Relaxed structures: MgCdZn2Se2S2

Biaxial strain was applied to MgCdZn2Se2S2 in the (001) plane. Positive strain is tensile. Indices refer to the conventional cell of the ordered crystal (C2). On the tetragonal axes of the simpler crystal in which S and Se aren't told apart, (001) is of the type {101}. The atoms and the rest of the lattice relaxed, so that the only stress is the imposed one.

MgCdZn2Se2S2 (C2), relaxed in HISS (our DFT code):
{"group": "C2", "cell": {"a": 12.817, "b": 5.675, "c": 5.685, "beta": 116.24}, "sites": [["Cd", "2b", 0, 0.4859, 0.5], ["Mg", "2a", 0, 0.0176, 0], ["S", "4c", 0.1344, 0.2436, 0.8904], ["Se", "4c", 0.1335, 0.756, 0.377], ["Zn", "4c", 0.2499, 0.9986, 0.766]]}

MgCdZn2Se2S2 (C2), relaxed in LDA (SIESTA):
{"group": "C2", "cell": {"a": 12.768, "b": 5.63, "c": 5.639, "beta": 116.2}, "sites": [["Cd", "2b", 0, 0.517, 0.5], ["Mg", "2a", 0, 0.9802, 0], ["S", "4c", 0.1351, 0.7554, 0.3804], ["Se", "4c", 0.1332, 0.2447, 0.8891], ["Zn", "4c", 0.25, 0.0013, 0.7332]]}

MgCdZn2Se2S2 (C2), -0.75% biaxial strain in the (001) plane, relaxed in HSE06 (our DFT code):
{"group": "C2", "cell": {"a": 12.779, "b": 5.666, "c": 5.761, "beta": 116.17}, "sites": [["Cd", "2b", 0, 0.4838, 0.5], ["Mg", "2a", 0, 0.0162, 0], ["S", "4c", 0.1341, 0.2438, 0.891], ["Se", "4c", 0.1332, 0.7576, 0.3772], ["Zn", "4c", 0.2499, 0.4986, 0.2341]]}

MgCdZn2Se2S2 (C2), -0.75% biaxial strain in the (001) plane, relaxed in PBEsol (our DFT code):
{"group": "C2", "cell": {"a": 12.701, "b": 5.601, "c": 5.699, "beta": 116.11}, "sites": [["Cd", "2b", 0, 0.4835, 0.5], ["Mg", "2a", 0, 0.0173, 0], ["S", "4c", 0.1354, 0.2449, 0.8907], ["Se", "4c", 0.1343, 0.7565, 0.379], ["Zn", "4c", 0.2498, 0.4983, 0.2335]]}

MgCdZn2Se2S2 (C2), -0.75% biaxial strain in the (001) plane, relaxed in r2SCAN (our DFT code):
{"group": "C2", "cell": {"a": 12.747, "b": 5.639, "c": 5.736, "beta": 116.1}, "sites": [["Cd", "2b", 0, 0.4833, 0.5], ["Mg", "2a", 0, 0.0161, 0], ["S", "4c", 0.1351, 0.2437, 0.8922], ["Se", "4c", 0.1339, 0.7579, 0.3777], ["Zn", "4c", 0.2499, 0.4986, 0.234]]}

MgCdZn2Se2S2 (C2), -0.75% biaxial strain in the (001) plane, relaxed in LDA (SIESTA):
{"group": "C2", "cell": {"a": 12.674, "b": 5.588, "c": 5.684, "beta": 116.12}, "sites": [["Cd", "2b", 0, 0.4807, 0.5], ["Mg", "2a", 0, 0.0183, 0], ["S", "4c", 0.1351, 0.2454, 0.8902], ["Se", "4c", 0.1332, 0.7565, 0.3781], ["Zn", "4c", 0.25, 0.4986, 0.2334]]}

MgCdZn2Se2S2 (C2), -1.5% biaxial strain in the (001) plane, relaxed in HSE06 (our DFT code):
{"group": "C2", "cell": {"a": 12.683, "b": 5.623, "c": 5.802, "beta": 116.08}, "sites": [["Cd", "2b", 0, 0.4816, 0.5], ["Mg", "2a", 0, 0.0148, 0], ["S", "4c", 0.1341, 0.2445, 0.8913], ["Se", "4c", 0.1332, 0.7588, 0.378], ["Zn", "4c", 0.2497, 0.4985, 0.2341]]}

MgCdZn2Se2S2 (C2), -1.5% biaxial strain in the (001) plane, relaxed in PBEsol (our DFT code):
{"group": "C2", "cell": {"a": 12.605, "b": 5.558, "c": 5.743, "beta": 116.01}, "sites": [["Cd", "2b", 0, 0.4814, 0.5], ["Mg", "2a", 0, 0.0158, 0], ["S", "4c", 0.1354, 0.2456, 0.8909], ["Se", "4c", 0.1343, 0.7578, 0.3798], ["Zn", "4c", 0.2496, 0.498, 0.2334]]}

MgCdZn2Se2S2 (C2), -1.5% biaxial strain in the (001) plane, relaxed in r2SCAN (our DFT code):
{"group": "C2", "cell": {"a": 12.651, "b": 5.597, "c": 5.779, "beta": 116.0}, "sites": [["Cd", "2b", 0, 0.481, 0.5], ["Mg", "2a", 0, 0.0147, 0], ["S", "4c", 0.1351, 0.2444, 0.8926], ["Se", "4c", 0.1339, 0.7592, 0.3784], ["Zn", "4c", 0.2497, 0.4985, 0.2341]]}

MgCdZn2Se2S2 (C2), -1.5% biaxial strain in the (001) plane, relaxed in LDA (SIESTA):
{"group": "C2", "cell": {"a": 12.578, "b": 5.546, "c": 5.728, "beta": 116.01}, "sites": [["Cd", "2b", 0, 0.4782, 0.5], ["Mg", "2a", 0, 0.0167, 0], ["S", "4c", 0.1351, 0.2462, 0.8906], ["Se", "4c", 0.1332, 0.7579, 0.379], ["Zn", "4c", 0.2498, 0.4985, 0.2335]]}

MgCdZn2Se2S2 (C2), -2.25% biaxial strain in the (001) plane, relaxed in HSE06 (our DFT code):
{"group": "C2", "cell": {"a": 12.586, "b": 5.581, "c": 5.844, "beta": 115.97}, "sites": [["Cd", "2b", 0, 0.4797, 0.5], ["Mg", "2a", 0, 0.0134, 0], ["S", "4c", 0.1341, 0.2452, 0.8915], ["Se", "4c", 0.1333, 0.7601, 0.3785], ["Zn", "4c", 0.2495, 0.4981, 0.2341]]}

MgCdZn2Se2S2 (C2), -2.25% biaxial strain in the (001) plane, relaxed in PBEsol (our DFT code):
{"group": "C2", "cell": {"a": 12.509, "b": 5.516, "c": 5.786, "beta": 115.89}, "sites": [["Cd", "2b", 0, 0.4785, 0.5], ["Mg", "2a", 0, 0.0136, 0], ["S", "4c", 0.1354, 0.2464, 0.8915], ["Se", "4c", 0.1343, 0.7592, 0.3811], ["Zn", "4c", 0.2493, 0.4983, 0.2333]]}

MgCdZn2Se2S2 (C2), -2.25% biaxial strain in the (001) plane, relaxed in r2SCAN (our DFT code):
{"group": "C2", "cell": {"a": 12.555, "b": 5.554, "c": 5.821, "beta": 115.88}, "sites": [["Cd", "2b", 0, 0.4781, 0.5], ["Mg", "2a", 0, 0.0129, 0], ["S", "4c", 0.1351, 0.2453, 0.8932], ["Se", "4c", 0.1338, 0.7605, 0.3795], ["Zn", "4c", 0.2495, 0.4987, 0.2342]]}

MgCdZn2Se2S2 (C2), -2.25% biaxial strain in the (001) plane, relaxed in HISS (our DFT code):
{"group": "C2", "cell": {"a": 12.529, "b": 5.547, "c": 5.81, "beta": 115.94}, "sites": [["Cd", "2b", 0, 0.4795, 0.5], ["Mg", "2a", 0, 0.0134, 0], ["S", "4c", 0.1344, 0.2457, 0.8914], ["Se", "4c", 0.1335, 0.7597, 0.3792], ["Zn", "4c", 0.2495, 0.4982, 0.2341]]}

MgCdZn2Se2S2 (C2), -2.25% biaxial strain in the (001) plane, relaxed in LDA (SIESTA):
{"group": "C2", "cell": {"a": 12.482, "b": 5.503, "c": 5.769, "beta": 115.86}, "sites": [["Cd", "2b", 0, 0.4755, 0.5], ["Mg", "2a", 0, 0.0148, 0], ["S", "4c", 0.1351, 0.2471, 0.8911], ["Se", "4c", 0.1332, 0.7593, 0.38], ["Zn", "4c", 0.2496, 0.4985, 0.2335]]}

MgCdZn2Se2S2 (C2), -2.25% biaxial strain in the (001) plane, other dimensions held, relaxed in HSE06 (our DFT code):
{"group": "C2", "cell": {"a": 12.586, "b": 5.581, "c": 5.693, "beta": 115.74}, "sites": [["Cd", "2b", 0, 0.4809, 0.5], ["Mg", "2a", 0, 0.0147, 0], ["S", "4c", 0.1342, 0.2444, 0.892], ["Se", "4c", 0.1332, 0.7593, 0.3777], ["Zn", "4c", 0.2497, 0.4985, 0.2341]]}

MgCdZn2Se2S2 (C2), -2.25% biaxial strain in the (001) plane, other dimensions held, relaxed in PBEsol (our DFT code):
{"group": "C2", "cell": {"a": 12.509, "b": 5.516, "c": 5.63, "beta": 115.69}, "sites": [["Cd", "2b", 0, 0.4802, 0.5], ["Mg", "2a", 0, 0.0157, 0], ["S", "4c", 0.1355, 0.2454, 0.8918], ["Se", "4c", 0.1342, 0.7583, 0.3796], ["Zn", "4c", 0.2496, 0.4984, 0.2336]]}

MgCdZn2Se2S2 (C2), -2.25% biaxial strain in the (001) plane, other dimensions held, relaxed in r2SCAN (our DFT code):
{"group": "C2", "cell": {"a": 12.555, "b": 5.554, "c": 5.668, "beta": 115.66}, "sites": [["Cd", "2b", 0, 0.4799, 0.5], ["Mg", "2a", 0, 0.0146, 0], ["S", "4c", 0.1352, 0.2444, 0.8934], ["Se", "4c", 0.1338, 0.7596, 0.3783], ["Zn", "4c", 0.2497, 0.4987, 0.2342]]}

MgCdZn2Se2S2 (C2), -2.25% biaxial strain in the (001) plane, other dimensions held, relaxed in LDA (SIESTA):
{"group": "C2", "cell": {"a": 12.482, "b": 5.503, "c": 5.615, "beta": 115.7}, "sites": [["Cd", "2b", 0, 0.4772, 0.5], ["Mg", "2a", 0, 0.017, 0], ["S", "4c", 0.1353, 0.2458, 0.8917], ["Se", "4c", 0.133, 0.7583, 0.3785], ["Zn", "4c", 0.2498, 0.4987, 0.2337]]}
